Relaxed structures: NaNbO3

In NaNbO3, every O atom was replaced by S or Se. Each began in the structure of NaNbO3, and the atoms and the lattice relaxed within its symmetry.

NaNbO3 (R-3), relaxed in AM05 (VASP):
{"group": "R-3", "cell": {"a": 5.34, "c": 15.778}, "sites": [["Na", "6c", 0, 0, 0.1415], ["Nb", "6c", 0, 0, 0.3505], ["O", "18f", 0.0107, 0.3995, 0.9288]]}

NaNbO3 (R-3), relaxed in SOGGA11 (VASP):
{"group": "R-3", "cell": {"a": 5.382, "c": 16.545}, "sites": [["Na", "6c", 0, 0, 0.1416], ["Nb", "6c", 0, 0, 0.3479], ["O", "18f", 0.0065, 0.605, 0.9313]]}

NaNbO3 (R-3), relaxed in HSE06 (our DFT code):
{"group": "R-3", "cell": {"a": 5.328, "c": 15.714}, "sites": [["Na", "6c", 0, 0, 0.1418], ["Nb", "6c", 0, 0, 0.3508], ["O", "18f", 0.0098, 0.398, 0.929]]}

NaNbO3 (R-3), relaxed in vdW-DF-cx (SIESTA):
{"group": "R-3", "cell": {"a": 5.358, "c": 15.713}, "sites": [["Na", "6c", 0, 0, 0.1406], ["Nb", "6c", 0, 0, 0.3507], ["O", "18f", 0.0119, 0.3989, 0.928]]}

NaNbS3 (R-3), relaxed in PBEsol (our DFT code):
{"group": "R-3", "cell": {"a": 6.437, "c": 18.498}, "sites": [["Na", "6c", 0, 0, 0.1294], ["Nb", "6c", 0, 0, 0.347], ["S", "18f", 0.0128, 0.5902, 0.9202]]}

NaNbS3 (R-3), relaxed in AM05 (VASP):
{"group": "R-3", "cell": {"a": 6.449, "c": 18.928}, "sites": [["Na", "6c", 0, 0, 0.1313], ["Nb", "6c", 0, 0, 0.3471], ["S", "18f", 0.0132, 0.5905, 0.9225]]}

NaNbS3 (R-3), relaxed in SOGGA11 (VASP):
{"group": "R-3", "cell": {"a": 6.506, "c": 20.269}, "sites": [["Na", "6c", 0, 0, 0.1434], ["Nb", "6c", 0, 0, 0.3451], ["S", "18f", 0.0092, 0.604, 0.9289]]}

NaNbS3 (R-3), relaxed in HSE06 (our DFT code):
{"group": "R-3", "cell": {"a": 6.442, "c": 19.118}, "sites": [["Na", "6c", 0, 0, 0.1373], ["Nb", "6c", 0, 0, 0.3486], ["S", "18f", 0.0122, 0.4058, 0.9247]]}

NaNbS3 (R-3), relaxed in vdW-DF-cx (SIESTA):
{"group": "R-3", "cell": {"a": 6.487, "c": 18.421}, "sites": [["Na", "6c", 0, 0, 0.1263], ["Nb", "6c", 0, 0, 0.3469], ["S", "18f", 0.012, 0.5903, 0.9194]]}

NaNbSe3 (R-3), relaxed in r2SCAN (our DFT code):
{"group": "R-3", "cell": {"a": 6.783, "c": 19.72}, "sites": [["Na", "6c", 0, 0, 0.1405], ["Nb", "6c", 0, 0, 0.3494], ["Se", "18f", 0.0122, 0.6165, 0.9235]]}

NaNbSe3 (R-3), relaxed in PBEsol (our DFT code):
{"group": "R-3", "cell": {"a": 6.769, "c": 18.986}, "sites": [["Na", "6c", 0, 0, 0.1227], ["Nb", "6c", 0, 0, 0.3457], ["Se", "18f", 0.0125, 0.4305, 0.9171]]}

NaNbSe3 (R-3), relaxed in SOGGA11 (VASP):
{"group": "R-3", "cell": {"a": 6.85, "c": 21.203}, "sites": [["Na", "6c", 0, 0, 0.1435], ["Nb", "6c", 0, 0, 0.3451], ["Se", "18f", 0.0116, 0.4077, 0.9284]]}

NaNbSe3 (R-3), relaxed in HSE06 (our DFT code):
{"group": "R-3", "cell": {"a": 6.799, "c": 19.72}, "sites": [["Na", "6c", 0, 0, 0.1306], ["Nb", "6c", 0, 0, 0.3471], ["Se", "18f", 0.0131, 0.5951, 0.9219]]}

NaNbSe3 (R-3), relaxed in vdW-DF-cx (SIESTA):
{"group": "R-3", "cell": {"a": 6.852, "c": 19.119}, "sites": [["Na", "6c", 0, 0, 0.1263], ["Nb", "6c", 0, 0, 0.3478], ["Se", "18f", 0.012, 0.4155, 0.9188]]}
